Relaxed structures: Au5Sn

In Au5Sn, one Au atom in 20 (next to 10 Au and 2 Sn) was replaced by Nb, Ta or Ir. All runs used one cell of 24 atoms, in which the atoms and the lattice relaxed.

Nb substituting for Au (next to 10 Au and 2 Sn) in Au5Sn (R32), 1 in 20, relaxed in r2SCAN:
24
Lattice="5.175 -2.9105 4.7657 -5.175 -2.9105 4.7657 0 -5.9839 -4.8666" pbc="T T T"
Au -0.036 -5.923 -2.409
Au -1.676 -8.885 -0.091
Au -4.299 -7.415 -0.08
Au 0.854 -7.422 -0.113
Nb 0.855 -4.447 -0.05
Au -1.652 -2.986 -0.091
Au -1.652 -5.908 -0.01
Au 3.373 -5.885 0.018
Au 0.854 -1.473 0.013
Au -2.621 -7.437 2.32
Au 2.572 -7.439 2.286
Au 2.554 -4.368 2.345
Au -0.036 -2.971 2.308
Au -0.03 -8.862 2.356
Sn 0.054 -5.929 2.388
Au -2.603 -4.366 2.378
Sn 2.58 -1.455 2.383
Au -1.802 -5.92 4.647
Au 0.952 -7.358 4.715
Au 0.876 -4.39 4.745
Au 3.499 -2.92 4.755
Sn 0.054 -8.787 7.042
Au -0.03 -5.853 7.075
Sn 2.538 -4.366 7.149

Nb substituting for Au (next to 10 Au and 2 Sn) in Au5Sn (R32), 1 in 20, relaxed in PBEsol:
24
Lattice="5.1164 -2.899 4.7362 -5.1164 -2.899 4.7362 0 -5.919 -4.8113" pbc="T T T"
Au -0.021 -5.878 -2.374
Au -1.666 -8.813 -0.066
Au -4.26 -7.363 -0.058
Au 0.837 -7.358 -0.074
Au -1.651 -2.961 -0.063
Au -1.651 -5.857 -0.012
Au 3.347 -5.834 0.008
Nb 0.852 -4.409 -0.038
Au 0.837 -1.459 -0.001
Au -2.59 -7.365 2.313
Au 2.556 -7.364 2.283
Au 2.526 -4.352 2.348
Au -0.021 -2.94 2.299
Au -0.018 -8.791 2.365
Sn 0.035 -5.882 2.38
Au -2.56 -4.353 2.379
Sn 2.555 -1.449 2.368
Au 0.934 -7.308 4.699
Au -1.769 -5.883 4.653
Au 0.856 -4.354 4.719
Au 3.45 -2.904 4.727
Sn 0.035 -8.734 7.017
Au -0.018 -5.824 7.032
Sn 2.522 -4.348 7.104

Nb substituting for Au (next to 10 Au and 2 Sn) in Au5Sn (R32), 1 in 20, relaxed in HSE06:
24
Lattice="5.1685 -2.9116 4.7664 -5.1685 -2.9116 4.7664 0 -5.977 -4.8617" pbc="T T T"
Au -0.03 -5.923 -2.411
Au 3.475 -8.881 -0.105
Au -4.3 -7.403 -0.074
Au 0.846 -7.419 -0.104
Au -1.654 -2.973 -0.068
Au -1.654 -5.915 -0.027
Au 3.37 -5.874 0.018
Nb 0.846 -4.444 -0.048
Au 0.846 -1.47 0.008
Au -2.614 -7.436 2.32
Au 2.584 -7.414 2.302
Sn -5.108 -5.879 2.295
Au -0.03 -2.966 2.316
Au -0.017 -8.855 2.351
Sn 0.061 -5.921 2.376
Au -2.584 -4.386 2.369
Au 2.554 -4.364 2.351
Sn 2.578 -1.456 2.383
Au 0.933 -7.356 4.719
Au -1.798 -5.926 4.653
Au 0.869 -4.397 4.745
Au -1.694 -2.92 4.776
Au -0.017 -5.856 7.086
Sn 2.539 -4.367 7.15

Nb substituting for Au (next to 10 Au and 2 Sn) in Au5Sn (R32), 1 in 20, relaxed in HSE12s:
24
Lattice="5.1638 -2.9145 4.7685 -5.1638 -2.9145 4.7685 0 -5.9844 -4.8647" pbc="T T T"
Au -0.029 -5.93 -2.416
Au 3.467 -8.89 -0.101
Au -4.297 -7.409 -0.076
Au 0.845 -7.427 -0.106
Au -1.656 -2.975 -0.065
Au -1.656 -5.924 -0.031
Au 3.369 -5.885 0.022
Nb 0.842 -4.449 -0.048
Au 0.845 -1.472 0.01
Au -0.018 -8.865 2.344
Au -2.604 -7.448 2.322
Au 2.582 -7.421 2.309
Sn -5.096 -5.89 2.3
Au -0.029 -2.969 2.32
Sn 0.068 -5.923 2.372
Au -2.582 -4.393 2.363
Au 2.56 -4.366 2.35
Sn 2.575 -1.457 2.384
Au 0.92 -7.364 4.72
Au -1.795 -5.929 4.651
Au 0.867 -4.404 4.748
Au -1.696 -2.924 4.773
Au -0.018 -5.863 7.097
Sn 2.533 -4.372 7.153

Ta substituting for Au (next to 10 Au and 2 Sn) in Au5Sn (R32), 1 in 20, relaxed in r2SCAN:
24
Lattice="5.1571 -2.9323 4.7769 -5.1571 -2.9323 4.7769 0 -5.9846 -4.8511" pbc="T T T"
Au -0.03 -5.923 -2.386
Au -1.668 -8.89 -0.063
Au -4.289 -7.443 -0.065
Au 0.856 -7.422 -0.097
Au -1.629 -3.007 -0.092
Au -1.629 -5.91 0.018
Au 3.344 -5.893 0.029
Ta 0.848 -4.458 -0.037
Au 0.856 -1.494 0.023
Au -2.629 -7.458 2.346
Au 2.559 -7.473 2.299
Au -0.03 -2.994 2.312
Au -0.03 -8.888 2.387
Sn 0.046 -5.958 2.424
Au -2.598 -4.377 2.403
Au 2.528 -4.392 2.356
Au 0.961 -7.391 4.74
Au -1.813 -5.957 4.674
Au 0.868 -4.406 4.768
Au 3.489 -2.959 4.766
Sn 0.046 -8.824 7.056
Au -0.03 -5.893 7.092
Sn -2.56 -4.398 7.165
Sn 2.534 -4.398 7.165

Ta substituting for Au (next to 10 Au and 2 Sn) in Au5Sn (R32), 1 in 20, relaxed in PBEsol:
24
Lattice="5.1069 -2.9107 4.7461 -5.1069 -2.9107 4.7461 0 -5.9127 -4.8028" pbc="T T T"
Au -0.015 -5.871 -2.36
Au 0.838 -7.348 -0.059
Au -1.634 -2.971 -0.063
Au -1.66 -8.81 -0.045
Au -4.252 -7.373 -0.047
Au -1.634 -5.852 0.006
Au 3.328 -5.833 0.014
Ta 0.848 -4.412 -0.028
Au 0.838 -1.475 0.003
Au -2.599 -7.367 2.333
Au 2.55 -7.379 2.294
Au -0.015 -2.953 2.303
Au -0.019 -8.802 2.39
Sn 0.025 -5.899 2.412
Au -2.557 -4.355 2.395
Au 2.508 -4.367 2.356
Au 0.942 -7.322 4.718
Au -1.779 -5.901 4.676
Au 0.855 -4.361 4.737
Au 3.447 -2.924 4.734
Sn 0.025 -8.746 7.023
Au -0.019 -5.843 7.046
Sn -2.543 -4.366 7.119
Sn 2.522 -4.366 7.119

Ta substituting for Au (next to 10 Au and 2 Sn) in Au5Sn (R32), 1 in 20, relaxed in HSE06:
24
Lattice="5.1522 -2.9302 4.7757 -5.1522 -2.9302 4.7757 0 -5.9812 -4.8504" pbc="T T T"
Au -0.019 -5.928 -2.393
Au -1.686 -8.909 -0.067
Au -4.289 -7.429 -0.062
Au 0.845 -7.423 -0.086
Au -1.636 -2.992 -0.066
Au -1.636 -5.919 -0.008
Au 3.344 -5.885 0.026
Ta 0.84 -4.456 -0.037
Au 0.845 -1.488 0.012
Au -2.615 -7.453 2.339
Au 2.574 -7.447 2.313
Au -0.019 -2.984 2.318
Au -0.019 -8.882 2.375
Sn 0.051 -5.948 2.41
Au -2.579 -4.394 2.388
Au 2.537 -4.388 2.362
Au 0.937 -7.386 4.738
Au -1.808 -5.957 4.675
Au 0.863 -4.412 4.763
Au 3.466 -2.933 4.768
Sn 0.051 -8.824 7.066
Au -0.019 -5.89 7.102
Sn -2.563 -4.395 7.164
Sn 2.534 -4.395 7.164

Ta substituting for Au (next to 10 Au and 2 Sn) in Au5Sn (R32), 1 in 20, relaxed in HSE12s:
24
Lattice="5.1494 -2.9311 4.7779 -5.1494 -2.9311 4.7779 0 -5.9859 -4.8545" pbc="T T T"
Au -0.02 -5.931 -2.4
Au -1.689 -8.913 -0.073
Au -4.29 -7.429 -0.064
Au 0.849 -7.429 -0.094
Au -1.638 -2.992 -0.063
Au -1.638 -5.925 -0.014
Au 3.345 -5.89 0.029
Ta 0.838 -4.459 -0.038
Au 0.849 -1.488 0.017
Au -2.608 -7.461 2.34
Au 2.572 -7.449 2.319
Sn -5.091 -5.899 2.298
Au -0.02 -2.986 2.323
Au -0.019 -8.886 2.366
Sn 0.058 -5.949 2.403
Au -2.577 -4.399 2.382
Au 2.542 -4.387 2.361
Au 0.926 -7.39 4.74
Au -1.804 -5.959 4.672
Au 0.859 -4.419 4.765
Au 3.46 -2.935 4.774
Au -0.019 -5.893 7.113
Sn -2.561 -4.397 7.167
Sn 2.528 -4.397 7.167

Ir substituting for Au (next to 10 Au and 2 Sn) in Au5Sn (R32), 1 in 20, relaxed in r2SCAN:
24
Lattice="5.1317 -2.8483 4.789 -5.1317 -2.8483 4.789 0 -5.9549 -4.949" pbc="T T T"
Au 0.016 -5.896 -2.45
Sn 0.032 -3.038 -2.297
Au -1.633 -8.755 -0.182
Au 0.897 -7.387 -0.2
Au -1.765 -5.829 -0.133
Au 3.344 -5.843 -0.086
Ir 0.855 -4.402 -0.08
Sn 0.032 -5.765 2.137
Au 2.547 -7.3 2.236
Au 0.012 -8.734 2.29
Au -2.524 -7.283 2.265
Au 0.016 -2.908 2.29
Au -2.584 -4.352 2.393
Au 2.607 -4.368 2.364
Au 0.815 -10.139 4.704
Au 0.777 -7.25 4.709
Au -1.788 -5.808 4.715
Au 0.815 -4.36 4.714
Au 3.367 -5.822 4.762
Au -4.235 -4.264 4.829
Au 3.499 -2.896 4.811
Au 0.012 -5.766 7.128
Sn -2.511 -4.272 7.183
Sn 2.527 -4.272 7.183

Ir substituting for Au (next to 10 Au and 2 Sn) in Au5Sn (R32), 1 in 20, relaxed in PBEsol:
24
Lattice="5.0759 -2.8504 4.7396 -5.0759 -2.8504 4.7396 0 -5.9071 -4.867" pbc="T T T"
Au 0.007 -5.861 -2.402
Sn 0.03 -3.01 -2.3
Au -1.63 -8.726 -0.137
Au 0.865 -7.329 -0.149
Au -1.734 -5.801 -0.096
Au 3.329 -5.811 -0.054
Ir 0.854 -4.379 -0.064
Au 2.521 -7.271 2.238
Sn 0.03 -5.747 2.172
Au 0.006 -8.703 2.308
Au -2.512 -7.266 2.266
Au 2.564 -4.342 2.347
Au 0.007 -2.896 2.275
Au -2.555 -4.336 2.374
Au 0.82 -10.139 4.663
Au 0.804 -7.229 4.676
Au -1.747 -5.797 4.666
Au 3.342 -5.807 4.709
Au 0.82 -4.32 4.689
Au 3.446 -2.882 4.749
Au -4.211 -4.279 4.761
Au 0.006 -5.756 7.044
Sn -2.503 -4.276 7.109
Sn 2.516 -4.276 7.109

Ir substituting for Au (next to 10 Au and 2 Sn) in Au5Sn (R32), 1 in 20, relaxed in HSE06:
24
Lattice="5.1278 -2.8412 4.7638 -5.1278 -2.8412 4.7638 0 -5.9831 -4.9485" pbc="T T T"
Au 0.008 -5.919 -2.478
Sn 0.034 -3.071 -2.307
Au -1.643 -8.788 -0.197
Au 0.881 -7.375 -0.209
Au 3.358 -5.861 -0.089
Au -1.748 -5.847 -0.143
Ir 0.857 -4.412 -0.092
Au 0.881 -1.449 0.025
Sn 0.034 -5.754 2.122
Au -2.527 -7.297 2.245
Au 2.536 -7.312 2.218
Au 0.002 -8.744 2.26
Au 2.601 -4.369 2.334
Au 0.008 -2.906 2.293
Au -2.592 -4.353 2.361
Au 0.835 -10.173 4.634
Au 0.792 -7.253 4.671
Au -1.77 -5.805 4.668
Au 3.38 -5.819 4.722
Au 0.835 -4.334 4.709
Au 3.485 -2.878 4.776
Au 0.002 -5.763 7.083
Sn -2.526 -4.262 7.146
Sn 2.531 -4.262 7.146

Ir substituting for Au (next to 10 Au and 2 Sn) in Au5Sn (R32), 1 in 20, relaxed in HSE12s:
24
Lattice="5.1184 -2.8486 4.7684 -5.1184 -2.8486 4.7684 0 -5.9898 -4.9481" pbc="T T T"
Au 0.008 -5.927 -2.484
Sn 0.038 -3.079 -2.3
Au -1.65 -8.805 -0.194
Au 0.879 -7.381 -0.208
Au -1.741 -5.859 -0.143
Au 3.354 -5.87 -0.084
Ir 0.848 -4.419 -0.09
Au -1.741 -2.98 -0.037
Au 0.879 -1.458 0.029
Sn 0.038 -5.759 2.12
Au 2.53 -7.321 2.229
Au 0.003 -8.758 2.259
Au -2.52 -7.311 2.254
Au 2.598 -4.376 2.335
Au 0.008 -2.912 2.305
Au -2.588 -4.366 2.36
Au 0.833 -10.19 4.64
Au 0.79 -7.268 4.679
Au -1.765 -5.817 4.673
Au 0.833 -4.345 4.718
Au 3.469 -2.882 4.782
Au 0.003 -5.778 7.098
Sn -2.515 -4.273 7.153
Sn 2.527 -4.273 7.153
